Relaxed structures: ScCu2O4

In ScCu2O4, one Sc atom in 4 was replaced by Mg, Y or Zr. All runs used one cell of 28 atoms, in which the atoms and the lattice relaxed.

ScCu2O4 (C2/c), spin-polarized, relaxed in r2SCAN:
{"group": "C2/c", "cell": {"a": 7.676, "b": 9.354, "c": 5.429, "beta": 134.96}, "sites": [["Cu", "4a", 0, 0, 0], ["Cu", "4d", 0.25, 0.25, 0.5], ["O", "8f", 0.1538, 0.1783, 0.7083], ["O", "8f", 0.1955, 0.4282, 0.5989], ["Sc", "4e", 0, 0.375, 0.75]]}

ScCu2O4 (started in C2/c), spin-polarized, relaxed in PBEsol (doubtful: it relaxed to a cell whose proportions differ from the given one's by over 8%):
{"group": "I4_1/a", "origin": 2, "cell": {"a": 5.415, "c": 9.315}, "sites": [["Cu", "8c", 0, 0, 0], ["O", "16f", 0.1542, 0.056, 0.8212], ["Sc", "4b", 0, 0.25, 0.625]]}

Mg substituting for Sc in ScCu2O4 (C2/c), 1 in 4, spin-polarized, relaxed in r2SCAN:
{"group": "C2", "cell": {"a": 7.741, "b": 9.349, "c": 7.581, "beta": 90.54}, "sites": [["Cu", "4c", 0.1228, 0.8727, 0.6263], ["Cu", "4c", 0.1255, 0.6232, 0.3746], ["Cu", "4c", 0.1258, 0.3767, 0.1264], ["Cu", "4c", 0.1271, 0.1278, 0.8766], ["Mg", "2a", 0, 0.7476, 0], ["O", "4c", 0.0191, 0.5512, 0.1786], ["O", "4c", 0.0202, 0.0544, 0.6788], ["O", "4c", 0.0733, 0.3029, 0.7743], ["O", "4c", 0.0801, 0.7998, 0.2729], ["O", "4c", 0.1731, 0.4463, 0.4762], ["O", "4c", 0.179, 0.953, 0.9765], ["O", "4c", 0.2297, 0.2002, 0.0752], ["O", "4c", 0.2319, 0.6935, 0.5725], ["Sc", "2b", 0, 0.2482, 0.5], ["Sc", "4c", 0.2483, 0.0004, 0.2515]]}

Mg substituting for Sc in ScCu2O4 (C2/c), 1 in 4, spin-polarized, relaxed in PBEsol (doubtful):
{"group": "C2", "cell": {"a": 7.652, "b": 9.312, "c": 7.632, "beta": 90.06}, "sites": [["Cu", "4c", 0.124, 0.8736, 0.6259], ["Cu", "4c", 0.1245, 0.3756, 0.1264], ["Cu", "4c", 0.1245, 0.6243, 0.3751], ["Cu", "4c", 0.1278, 0.1268, 0.8762], ["Mg", "2a", 0, 0.7494, 0], ["O", "4c", 0.0192, 0.5512, 0.1776], ["O", "4c", 0.0218, 0.0534, 0.6767], ["O", "4c", 0.0749, 0.3031, 0.7702], ["O", "4c", 0.0771, 0.8025, 0.2714], ["O", "4c", 0.1744, 0.4456, 0.479], ["O", "4c", 0.1794, 0.9506, 0.9787], ["O", "4c", 0.229, 0.1988, 0.0761], ["O", "4c", 0.2309, 0.6952, 0.5753], ["Sc", "2b", 0, 0.2493, 0.5], ["Sc", "4c", 0.2489, 0, 0.2493]]}

Y substituting for Sc in ScCu2O4 (C2/c), 1 in 4, spin-polarized, relaxed in r2SCAN:
{"group": "C2", "cell": {"a": 7.607, "b": 9.415, "c": 7.907, "beta": 90.83}, "sites": [["Cu", "4c", 0.1177, 0.3749, 0.3711], ["Cu", "4c", 0.1242, 0.6255, 0.6263], ["Cu", "4c", 0.1257, 0.125, 0.1208], ["Cu", "4c", 0.127, 0.8748, 0.8782], ["O", "4c", 0.019, 0.2003, 0.3189], ["O", "4c", 0.028, 0.6994, 0.8287], ["O", "4c", 0.0745, 0.9427, 0.2204], ["O", "4c", 0.0763, 0.4462, 0.737], ["O", "4c", 0.1763, 0.3048, 0.0168], ["O", "4c", 0.1887, 0.8019, 0.5176], ["O", "4c", 0.2093, 0.5522, 0.4193], ["O", "4c", 0.2293, 0.0514, 0.9213], ["Sc", "2a", 0, 0.4984, 0], ["Sc", "4c", 0.2474, 0.7516, 0.2461], ["Y", "2b", 0, 0.0003, 0.5]]}

Y substituting for Sc in ScCu2O4 (C2/c), 1 in 4, spin-polarized, relaxed in PBEsol (doubtful: it relaxed to a cell whose proportions differ from the given one's by over 8%):
{"group": "C2", "cell": {"a": 7.72, "b": 9.372, "c": 7.73, "beta": 90.01}, "sites": [["Cu", "4c", 0.1188, 0.3752, 0.1292], ["Cu", "4c", 0.1248, 0.125, 0.8743], ["Cu", "4c", 0.1259, 0.6248, 0.3796], ["Cu", "4c", 0.1271, 0.8749, 0.6215], ["O", "4c", 0.0158, 0.5516, 0.1838], ["O", "4c", 0.0243, 0.0528, 0.6735], ["O", "4c", 0.078, 0.8062, 0.2838], ["O", "4c", 0.0788, 0.3024, 0.7667], ["O", "4c", 0.173, 0.4459, 0.4807], ["O", "4c", 0.1847, 0.9497, 0.9797], ["O", "4c", 0.2151, 0.1958, 0.0798], ["O", "4c", 0.2337, 0.6956, 0.5773], ["Sc", "2b", 0, 0.2495, 0.5], ["Sc", "4c", 0.2473, 0.0001, 0.2536], ["Y", "2a", 0, 0.7505, 0]]}

Zr substituting for Sc in ScCu2O4 (C2/c), 1 in 4, spin-polarized, relaxed in r2SCAN:
{"group": "C2", "cell": {"a": 7.682, "b": 9.387, "c": 7.715, "beta": 90.09}, "sites": [["Cu", "4c", 0.1228, 0.6259, 0.6263], ["Cu", "4c", 0.1247, 0.3755, 0.3758], ["Cu", "4c", 0.1254, 0.1246, 0.1244], ["Cu", "4c", 0.1257, 0.8739, 0.8759], ["O", "4c", 0.0189, 0.6969, 0.827], ["O", "4c", 0.0209, 0.1944, 0.3283], ["O", "4c", 0.0734, 0.946, 0.232], ["O", "4c", 0.0762, 0.446, 0.7311], ["O", "4c", 0.1708, 0.8066, 0.5192], ["O", "4c", 0.1752, 0.3027, 0.0192], ["O", "4c", 0.2289, 0.052, 0.9239], ["O", "4c", 0.2324, 0.5553, 0.4254], ["Sc", "2a", 0, 0.4996, 0], ["Sc", "4c", 0.2495, 0.2503, 0.7513], ["Zr", "2b", 0, 0.0004, 0.5]]}

Zr substituting for Sc in ScCu2O4 (C2/c), 1 in 4, spin-polarized, relaxed in PBEsol (doubtful: it relaxed to a cell whose proportions differ from the given one's by over 8%):
{"group": "C2", "cell": {"a": 7.675, "b": 9.344, "c": 7.677, "beta": 90.0}, "sites": [["Cu", "4c", 0.1227, 0.6256, 0.6263], ["Cu", "4c", 0.1249, 0.3754, 0.3759], ["Cu", "4c", 0.1255, 0.1249, 0.1244], ["Cu", "4c", 0.1255, 0.874, 0.8759], ["O", "4c", 0.0173, 0.696, 0.8271], ["O", "4c", 0.0198, 0.194, 0.3285], ["O", "4c", 0.0748, 0.9459, 0.2325], ["O", "4c", 0.0764, 0.4454, 0.7313], ["O", "4c", 0.1704, 0.8067, 0.5187], ["O", "4c", 0.1742, 0.3033, 0.0186], ["O", "4c", 0.2303, 0.0531, 0.9239], ["O", "4c", 0.2334, 0.5555, 0.425], ["Sc", "2a", 0, 0.4999, 0], ["Sc", "4c", 0.2497, 0.2501, 0.7518], ["Zr", "2b", 0, 0.0003, 0.5]]}
